PtAuHg2Ge2 (R-3m)

The starting structure is that of PtIn2 (Fm-3m), with half of the Pt replaced by Au and In replaced by equal parts of Hg and Ge in one ordered arrangement.

VASP relaxed the cell in PBE, with PBE PAW potentials (Ge_d, Pt, Au, Hg), a 500 eV cutoff, Gaussian smearing of 0.1 eV. A copy was also relaxed with the machine-learned potential SevenNet-l3i5.

Computing times, on virtual CPUs of a shared server
Method | k-points | One run
PBE (VASP) | 9×9×9 | 2.8 min on 2 CPUs
r2SCAN (VASP) | 9×9×9 | 2.4 min on 8 CPUs
SevenNet-l3i5 | n/a | under 1 s on 1 CPU
One run is the wall time to compute the 6-atom cell from scratch, at fixed geometry with those k-points, plus any analysis of its bands, orbitals and charges, which differs between methods.

A machine-learned potential finds that this structure, once disturbed, distorts and gains at least 41 meV per atom. The density of states is a broadened average over interpolated bands, and can be 20% or more from the value at the Fermi level itself.

The crystal is trigonal (R-3m). Its primitive cell in JSON:
{"lattice_angstrom": [[4.3468, 0.0, 0.0], [-2.1734, -3.7645, 0.0], [0.0, 2.5096, -8.1586]], "species": ["Ge", "Ge", "Pt", "Au", "Hg", "Hg"], "fractional": [[0.6318, 0.2636, 0.8954], [0.3682, 0.7364, 0.1046], [0.0, 0.0, 0.0], [0.5, 0.0, 0.5], [0.8849, 0.7699, 0.6548], [0.1151, 0.2301, 0.3452]]}

Property | PBE | SevenNet-l3i5
Formation energy (eV/atom) | −0.036 | −0.079
Volume per atom (Å³) | 22.25 | 22.82
Density of states at E_F (states/eV per atom) | 0.43 | n/a

It has no band gap in PBE.

At 0 K, SevenNet-l3i5 finds almost no stiffness against one strain.